Relaxed structures: Sc2CuC2

A uniaxial stress strained Sc2CuC2 along [001]. Positive strain is tensile. Indices refer to the conventional cell of the ordered crystal (C2/m). The atoms and the rest of the lattice relaxed, so that the only stress is the imposed one.

Sc2CuC2 (C2/m), -1% uniaxial strain along [001], relaxed in r2SCAN (VASP):
{"group": "C2/m", "cell": {"a": 10.327, "b": 4.685, "c": 6.508, "beta": 119.32}, "sites": [["C", "4i", 0.0301, 0.5, 0.2866], ["C", "4i", 0.1725, 0, 0.0775], ["Cu", "4i", 0.1386, 0.5, 0.6185], ["Sc", "4i", 0.0429, 0, 0.2599], ["Sc", "4i", 0.1706, 0.5, 0.0719]]}

Sc2CuC2 (C2/m), -1% uniaxial strain along [001], relaxed in PBEsol (VASP):
{"group": "C2/m", "cell": {"a": 10.208, "b": 4.645, "c": 6.376, "beta": 118.9}, "sites": [["C", "4i", 0.028, 0.5, 0.2814], ["C", "4i", 0.1722, 0, 0.0775], ["Cu", "4i", 0.1386, 0.5, 0.6188], ["Sc", "4i", 0.0399, 0, 0.2627], ["Sc", "4i", 0.1722, 0.5, 0.0797]]}

Sc2CuC2 (C2/m), -2% uniaxial strain along [001], relaxed in r2SCAN (VASP):
{"group": "C2/m", "cell": {"a": 10.329, "b": 4.689, "c": 6.441, "beta": 118.78}, "sites": [["C", "4i", 0.0285, 0.5, 0.285], ["C", "4i", 0.1724, 0, 0.0778], ["Cu", "4i", 0.1397, 0.5, 0.6174], ["Sc", "4i", 0.0408, 0, 0.2597], ["Sc", "4i", 0.1708, 0.5, 0.0739]]}

Sc2CuC2 (C2/m), -2% uniaxial strain along [001], relaxed in PBEsol (VASP):
{"group": "C2/m", "cell": {"a": 10.219, "b": 4.647, "c": 6.311, "beta": 118.35}, "sites": [["C", "4i", 0.026, 0.5, 0.28], ["C", "4i", 0.1721, 0, 0.0777], ["Cu", "4i", 0.1401, 0.5, 0.6175], ["Sc", "4i", 0.0379, 0, 0.2623], ["Sc", "4i", 0.1723, 0.5, 0.0811]]}

Sc2CuC2 (C2/m), -3% uniaxial strain along [001], relaxed in r2SCAN (VASP):
{"group": "C2/m", "cell": {"a": 10.338, "b": 4.692, "c": 6.375, "beta": 118.24}, "sites": [["C", "4i", 0.0269, 0.5, 0.2837], ["C", "4i", 0.1722, 0, 0.0778], ["Cu", "4i", 0.1412, 0.5, 0.6165], ["Sc", "4i", 0.0388, 0, 0.2595], ["Sc", "4i", 0.1708, 0.5, 0.0755]]}

Sc2CuC2 (C2/m), -3% uniaxial strain along [001], relaxed in PBEsol (VASP):
{"group": "C2/m", "cell": {"a": 10.235, "b": 4.648, "c": 6.247, "beta": 117.75}, "sites": [["C", "4i", 0.0241, 0.5, 0.279], ["C", "4i", 0.1718, 0, 0.0778], ["Cu", "4i", 0.142, 0.5, 0.6162], ["Sc", "4i", 0.036, 0, 0.262], ["Sc", "4i", 0.1723, 0.5, 0.0822]]}

Sc2CuC2 (C2/m), -3% uniaxial strain along [001], other dimensions held, relaxed in r2SCAN (VASP):
{"group": "C2/m", "cell": {"a": 10.257, "b": 4.678, "c": 6.376, "beta": 119.09}, "sites": [["C", "4i", 0.0287, 0.5, 0.2834], ["C", "4i", 0.172, 0, 0.0765], ["Cu", "4i", 0.1394, 0.5, 0.6184], ["Sc", "4i", 0.0417, 0, 0.2629], ["Sc", "4i", 0.1719, 0.5, 0.078]]}

Sc2CuC2 (C2/m), -3% uniaxial strain along [001], other dimensions held, relaxed in PBEsol (VASP):
{"group": "C2/m", "cell": {"a": 10.128, "b": 4.642, "c": 6.248, "beta": 118.69}, "sites": [["C", "4i", 0.0261, 0.5, 0.2784], ["C", "4i", 0.1715, 0, 0.0761], ["Cu", "4i", 0.1398, 0.5, 0.6184], ["Sc", "4i", 0.0395, 0, 0.266], ["Sc", "4i", 0.1735, 0.5, 0.0851]]}
